Crystal record: InGa2B2As5 (Imm2)

This crystal was built from InGa4As5 (Imm2; itself made from GaAs by substitution) by replacing 50% of the Ga by B in an ordered pattern.

How was it computed?
r2SCAN: meta-GGA DFT (our DFT code), gave the structure
HSE06: hybrid DFT (VASP), at the r2SCAN geometry
PBEsol: plane-wave DFT (our DFT code), relaxed for itself

Computing times, on virtual CPUs of a shared AMD EPYC server
Method | k-points | One run
r2SCAN (our DFT code) | 8×8×8 | 4.8 min on 1 CPU
PBEsol (our DFT code) | 8×8×8 | 2.2 min on 1 CPU
r2SCAN+D3(BJ)-ATM (our DFT code) | 8×8×8 | 2.6 min on 1 CPU
HISS+SOC (our DFT code) | 5×5×5 | 2.7 min on 16 CPUs
HSE06 (VASP) | 5×5×5 | not given
One run is the wall time to compute the 10-atom cell from scratch, at fixed geometry with those k-points, plus any analysis of its bands, orbitals and charges, which differs between methods.

What does the calculation predict?
Method | Band gap (eV) | Formation energy (eV/atom) | Volume per atom (Å³) | Harmonic-mean electron mass (m_e)
r2SCAN | 0.55 | −0.131 | 19.68 | 0.217
HSE06 | 0.99 | n/a | n/a | n/a
PBEsol | 0.27 | −0.021 | 19.45 | n/a

In r2SCAN the gap is indirect; the valence edge is mainly As p. HLE16 in the program VASP disagrees on the harmonic-mean electron mass, giving 0.070 m_e.

What is known of its stability?
At 0 K, r2SCAN finds no imaginary vibration at the zone centre. Its r2SCAN energy of mixing from InGa4As5 and InB4As5 in the Imm2 structure is +69 meV/atom.

Where are the atoms?
The crystal is orthorhombic (Imm2). Its primitive cell in JSON:
{"lattice_angstrom": [[-3.7691, 0.0, 0.0], [0.0, 0.0, -5.5525], [1.8845, -9.4033, -2.7762]], "species": ["B", "B", "Ga", "Ga", "As", "As", "As", "As", "As", "In"], "fractional": [[0.0976, 0.9056, 0.1952], [0.9024, 0.1007, 0.8048], [0.7013, 0.2986, 0.4026], [0.2987, 0.7012, 0.5974], [0.6063, 0.6926, 0.2126], [0.187, 0.0422, 0.374], [0.813, 0.4163, 0.626], [0.3937, 0.9052, 0.7874], [0.0, 0.1866, 0.0], [0.5, 0.501, 0.0]]}